Relaxed structures: YHfFe4

One point defect at a time was put into YHfFe4: Fe vacancy; Y vacancy; Hf vacancy. The perfect cell has 24 atoms. Its lattice was held, and the atoms relaxed.

A neutral Fe vacancy in YHfFe4 (F-43m), 24-atom cell, spin-polarized, relaxed in PBEsol (GPAW):
{"group": "R3m", "cell": {"a": 9.938, "c": 12.172}, "sites": [["Fe", "9b", 0.0824, 0.1648, 0.2993], ["Fe", "9b", 0.1617, 0.0809, 0.9534], ["Fe", "9b", 0.1679, 0.3359, 0.4592], ["Fe", "18c", 0.0821, 0.4144, 0.2919], ["Hf", "3a", 0, 0, 0.7538], ["Hf", "9b", 0.1725, 0.3451, 0.0793], ["Y", "3a", 0, 0, 0.5073], ["Y", "9b", 0.174, 0.348, 0.8298]]}

A neutral Y vacancy in YHfFe4 (F-43m), 24-atom cell, spin-polarized, relaxed in PBEsol (GPAW):
{"group": "P-43m", "cell": {"a": 7.027}, "sites": [["Fe", "4e", 0.1242, 0.1242, 0.8758], ["Fe", "12i", 0.1249, 0.3747, 0.6253], ["Hf", "4e", 0.2769, 0.2769, 0.2769], ["Y", "3d", 0, 0, 0.5]]}

A neutral Hf vacancy in YHfFe4 (F-43m), 24-atom cell, spin-polarized, relaxed in PBEsol (GPAW):
{"group": "P-43m", "cell": {"a": 7.027}, "sites": [["Fe", "4e", 0.3786, 0.3786, 0.6214], ["Fe", "12i", 0.1362, 0.1362, 0.6096], ["Hf", "3c", 0, 0.5, 0.5], ["Y", "4e", 0.2147, 0.2147, 0.2147]]}
